Relaxed structures: LiMnPO

In LiMnPO, every Mn atom was replaced by Ti, V or Mo. Each began in the structure of LiMnPO, and the atoms and the lattice relaxed within its symmetry.

LiTiPO (Pmma), relaxed in PBEsol (VASP):
{"group": "Pmma", "cell": {"a": 5.656, "b": 3.306, "c": 6.137}, "sites": [["Li", "2e", 0.25, 0, 0.3675], ["O", "2f", 0.25, 0.5, 0.212], ["P", "2e", 0.25, 0, 0.7843], ["Ti", "2b", 0, 0.5, 0]]}

LiVPO (Pmma), relaxed in PBEsol (VASP):
{"group": "Pmma", "cell": {"a": 5.405, "b": 3.101, "c": 6.246}, "sites": [["Li", "2e", 0.25, 0, 0.3762], ["O", "2f", 0.25, 0.5, 0.2105], ["P", "2e", 0.25, 0, 0.7857], ["V", "2b", 0, 0.5, 0]]}

LiMoPO (Pmma), relaxed in PBEsol (VASP):
{"group": "Pmma", "cell": {"a": 5.811, "b": 3.071, "c": 6.299}, "sites": [["Li", "2e", 0.25, 0, 0.3835], ["Mo", "2b", 0, 0.5, 0], ["O", "2f", 0.25, 0.5, 0.2187], ["P", "2e", 0.25, 0, 0.7887]]}

LiMoPO (Pmma), held on the lattice of LiMnPO, relaxed in r2SCAN (VASP):
{"group": "Pmma", "cell": {"a": 5.548, "b": 3.055, "c": 6.229}, "sites": [["Li", "2e", 0.25, 0, 0.3875], ["Mo", "2b", 0, 0.5, 0], ["O", "2f", 0.25, 0.5, 0.2301], ["P", "2e", 0.25, 0, 0.7785]]}

LiMoPO (Pmma), held on the lattice of LiMnPO, relaxed in PBEsol (VASP):
{"group": "Pmma", "cell": {"a": 5.411, "b": 2.975, "c": 6.241}, "sites": [["Li", "2e", 0.25, 0, 0.3919], ["Mo", "2b", 0, 0.5, 0], ["O", "2f", 0.25, 0.5, 0.2328], ["P", "2e", 0.25, 0, 0.7717]]}
